Ru6Rh7Ni (P3m1)

Ru6Rh7Ni was built from Ru6Rh7Co (P3m1; itself made from Ru by substitution) by replacing Co by Ni.

We optimised the atoms and lattice with plane-wave PBE in VASP, keeping the symmetry. We then ran all-electron LDA (FLEUR) on the result. For comparison we relaxed it with the machine-learned potential PET-OMat-S.

Computing times, on virtual CPUs of a shared server
Method | k-points | One run
PBE (VASP) | 12×12×1 | not given
LDA (FLEUR) | 12×12×1 | 13 min on 4 CPUs
PET-OMat-S | n/a | under 1 s on 1 CPU
One run is the wall time to compute the 14-atom cell from scratch, at fixed geometry with those k-points, plus any analysis of its bands, orbitals and charges, which differs between methods.

The density of states is a broadened average over interpolated bands, and can be 20% or more from the value at the Fermi level itself. The properties listed below are for a state with no moment on Ni.

The crystal is trigonal (P3m1). Its primitive cell in extended XYZ format, in Å:
14
Lattice="-1.3583 2.3526 0 -1.3583 -2.3526 0 0 0 30.1061" pbc="T T T"
Ni 0 0 16.091
Ru 0 0 7.613
Ru 0 0 11.982
Ru -1.358 0.784 14.064
Ru 0 0 20.307
Ru 0 0 24.653
Ru 0 0 28.999
Rh -1.358 0.784 1.026
Rh 0 0 3.254
Rh -1.358 0.784 5.48
Rh -1.358 0.784 9.787
Rh -1.358 0.784 18.181
Rh -1.358 0.784 22.484
Rh -1.358 0.784 26.823

At 0 K, PET-OMat-S finds no imaginary vibration at the zone centre. In PBE it is unstable against its elements.

Property | Method and value
Formation energy (eV/atom) | PBE gives 0.029, PET-OMat-S gives 0.033
Volume per atom (Å³) | PBE gives 13.74, PET-OMat-S gives 13.75
Bulk modulus (GPa) | PET-OMat-S gives 259
Density of states within 0.4 eV of E_F (states/eV per atom) | LDA gives 1.26

It has no band gap in PBE, and the states at the Fermi level are mainly Rh d and Ru d.